Relaxed structures: BaAl2S4

In BaAl2S4, a fraction x of the Ba atoms was replaced by Pb. Every composition used one cell of 14 atoms with 2 of these sites, and the atoms and the lattice relaxed.

BaAl2S4 (P4/nbm), relaxed in PBEsol (VASP):
{"group": "P4/nbm", "origin": 2, "cell": {"a": 7.663, "c": 5.887}, "sites": [["Al", "2c", 0.25, 0.75, 0], ["Al", "2d", 0.25, 0.75, 0.5], ["Ba", "2a", 0.25, 0.25, 0], ["S", "8m", 0.091, 0.591, 0.2489]]}

BaAl2S4 (P4/nbm), relaxed in r2SCAN (VASP):
{"group": "P4/nbm", "origin": 2, "cell": {"a": 7.807, "c": 5.902}, "sites": [["Al", "2c", 0.25, 0.75, 0], ["Al", "2d", 0.25, 0.75, 0.5], ["Ba", "2a", 0.25, 0.25, 0], ["S", "8m", 0.095, 0.595, 0.2487]]}

BaAl2S4 (P4/nbm), relaxed in AM05 (SIESTA):
{"group": "P4/nbm", "origin": 2, "cell": {"a": 7.732, "c": 5.927}, "sites": [["Al", "2c", 0.25, 0.75, 0], ["Al", "2d", 0.25, 0.75, 0.5], ["Ba", "2a", 0.25, 0.25, 0], ["S", "8m", 0.0912, 0.5912, 0.2486]]}

BaPbAl4S8 (P422), relaxed in PBEsol (VASP):
{"group": "P422", "cell": {"a": 7.478, "c": 5.891}, "sites": [["Al", "2e", 0, 0.5, 0], ["Al", "2f", 0, 0.5, 0.5], ["Ba", "1c", 0.5, 0.5, 0], ["Pb", "1a", 0, 0, 0], ["S", "8p", 0.1581, 0.3323, 0.2481]]}

BaPbAl4S8 (P422), relaxed in r2SCAN (VASP):
{"group": "P422", "cell": {"a": 7.617, "c": 5.905}, "sites": [["Al", "2e", 0, 0.5, 0], ["Al", "2f", 0, 0.5, 0.5], ["Ba", "1c", 0.5, 0.5, 0], ["Pb", "1a", 0, 0, 0], ["S", "8p", 0.1543, 0.3366, 0.2479]]}

BaPbAl4S8 (P422), relaxed in AM05 (SIESTA):
{"group": "P422", "cell": {"a": 7.549, "c": 5.928}, "sites": [["Al", "2e", 0, 0.5, 0], ["Al", "2f", 0, 0.5, 0.5], ["Ba", "1c", 0.5, 0.5, 0], ["Pb", "1a", 0, 0, 0], ["S", "8p", 0.1581, 0.3327, 0.2478]]}

PbAl2S4 (P4/nbm), relaxed in PBEsol (VASP):
{"group": "P4/nbm", "origin": 2, "cell": {"a": 7.301, "c": 5.898}, "sites": [["Al", "2c", 0.25, 0.75, 0], ["Al", "2d", 0.25, 0.75, 0.5], ["Pb", "2a", 0.25, 0.25, 0], ["S", "8m", 0.083, 0.583, 0.2475]]}

PbAl2S4 (P4/nbm), relaxed in r2SCAN (VASP):
{"group": "P4/nbm", "origin": 2, "cell": {"a": 7.43, "c": 5.911}, "sites": [["Al", "2c", 0.25, 0.75, 0], ["Al", "2d", 0.25, 0.75, 0.5], ["Pb", "2a", 0.25, 0.25, 0], ["S", "8m", 0.0872, 0.5872, 0.2473]]}

PbAl2S4 (P4/nbm), relaxed in AM05 (SIESTA):
{"group": "P4/nbm", "origin": 2, "cell": {"a": 7.374, "c": 5.931}, "sites": [["Al", "2c", 0.25, 0.75, 0], ["Al", "2d", 0.25, 0.75, 0.5], ["Pb", "2a", 0.25, 0.25, 0], ["S", "8m", 0.0832, 0.5832, 0.2473]]}
